Relaxed structures: InGa3Al2Sb6

One point defect at a time was put into InGa3Al2Sb6: Ga vacancy (site 2 of 3); Sb vacancy (site 1 of 6); Sb vacancy (site 5 of 6). The perfect cell has 36 atoms. Its lattice was held, and the atoms relaxed.

InGa3Al2Sb6 (P3m1), relaxed in r2SCAN (VASP):
{"group": "P3m1", "cell": {"a": 4.381, "c": 21.73}, "sites": [["Al", "1a", 0, 0, 0.8301], ["Al", "1b", "1/3", "2/3", 0.9949], ["Ga", "1a", 0, 0, 0.5028], ["Ga", "1b", "1/3", "2/3", 0.3394], ["Ga", "1b", "1/3", "2/3", 0.6662], ["In", "1a", 0, 0, 0.1689], ["Sb", "1a", 0, 0, 0.299], ["Sb", "1a", 0, 0, 0.6256], ["Sb", "1a", 0, 0, 0.9538], ["Sb", "1b", "1/3", "2/3", 0.1177], ["Sb", "1b", "1/3", "2/3", 0.4623], ["Sb", "1b", "1/3", "2/3", 0.7891]]}

InGa3Al2Sb6 (P3m1), relaxed in PBEsol (VASP):
{"group": "P3m1", "cell": {"a": 4.369, "c": 21.617}, "sites": [["Al", "1a", 0, 0, 0.1706], ["Al", "1b", "1/3", "2/3", 0.0053], ["Ga", "1a", 0, 0, 0.4974], ["Ga", "1b", "1/3", "2/3", 0.3348], ["Ga", "1b", "1/3", "2/3", 0.6603], ["In", "1a", 0, 0, 0.83], ["Sb", "1a", 0, 0, 0.0464], ["Sb", "1a", 0, 0, 0.3744], ["Sb", "1a", 0, 0, 0.7001], ["Sb", "1b", "1/3", "2/3", 0.2116], ["Sb", "1b", "1/3", "2/3", 0.5373], ["Sb", "1b", "1/3", "2/3", 0.8819]]}

A neutral Ga vacancy (site 2 of 3) in InGa3Al2Sb6 (P3m1), 36-atom cell, spin-polarized, relaxed in PBEsol (VASP) (doubtful):
{"group": "P31m", "cell": {"a": 7.567, "c": 21.617}, "sites": [["Al", "1a", 0, 0, 0.9944], ["Al", "2b", "1/3", "2/3", 0.998], ["Al", "3c", 0, 0.335, 0.8294], ["Ga", "1a", 0, 0, 0.6654], ["Ga", "2b", "1/3", "2/3", 0.3348], ["Ga", "2b", "1/3", "2/3", 0.6627], ["Ga", "3c", 0, 0.3232, 0.4981], ["In", "3c", 0, 0.3288, 0.1777], ["Sb", "1a", 0, 0, 0.1179], ["Sb", "1a", 0, 0, 0.4453], ["Sb", "1a", 0, 0, 0.7892], ["Sb", "2b", "1/3", "2/3", 0.1225], ["Sb", "2b", "1/3", "2/3", 0.4593], ["Sb", "2b", "1/3", "2/3", 0.787], ["Sb", "3c", 0, 0.29, 0.3073], ["Sb", "3c", 0, 0.3309, 0.6226], ["Sb", "3c", 0, 0.3354, 0.9546]]}

A neutral Sb vacancy (site 5 of 6) in InGa3Al2Sb6 (P3m1), 36-atom cell, relaxed in r2SCAN (VASP):
{"group": "P31m", "cell": {"a": 7.588, "c": 21.73}, "sites": [["Al", "1a", 0, 0, 0.8685], ["Al", "2b", "1/3", "2/3", 0.8312], ["Al", "3c", 0, 0.7086, 0.9797], ["Ga", "1a", 0, 0, 0.5017], ["Ga", "2b", "1/3", "2/3", 0.5077], ["Ga", "3c", 0, 0.6603, 0.3378], ["Ga", "3c", 0, 0.6755, 0.6735], ["In", "1a", 0, 0, 0.1715], ["In", "2b", "1/3", "2/3", 0.1574], ["Sb", "1a", 0, 0, 0.301], ["Sb", "1a", 0, 0, 0.6258], ["Sb", "2b", "1/3", "2/3", 0.2921], ["Sb", "2b", "1/3", "2/3", 0.6331], ["Sb", "2b", "1/3", "2/3", 0.9537], ["Sb", "3c", 0, 0.6626, 0.463], ["Sb", "3c", 0, 0.6818, 0.1066], ["Sb", "3c", 0, 0.6844, 0.7984]]}

A neutral Sb vacancy (site 5 of 6) in InGa3Al2Sb6 (P3m1), 36-atom cell, relaxed in PBEsol (VASP):
{"group": "P31m", "cell": {"a": 7.567, "c": 21.617}, "sites": [["Al", "1a", 0, 0, 0.8749], ["Al", "2b", "1/3", "2/3", 0.8319], ["Al", "3c", 0, 0.7172, 0.9769], ["Ga", "1a", 0, 0, 0.5007], ["Ga", "2b", "1/3", "2/3", 0.5085], ["Ga", "3c", 0, 0.6587, 0.3373], ["Ga", "3c", 0, 0.6769, 0.6744], ["In", "1a", 0, 0, 0.1725], ["In", "2b", "1/3", "2/3", 0.1553], ["Sb", "1a", 0, 0, 0.3021], ["Sb", "1a", 0, 0, 0.6254], ["Sb", "2b", "1/3", "2/3", 0.2906], ["Sb", "2b", "1/3", "2/3", 0.6346], ["Sb", "2b", "1/3", "2/3", 0.955], ["Sb", "3c", 0, 0.6615, 0.4631], ["Sb", "3c", 0, 0.6853, 0.1047], ["Sb", "3c", 0, 0.6887, 0.7998]]}
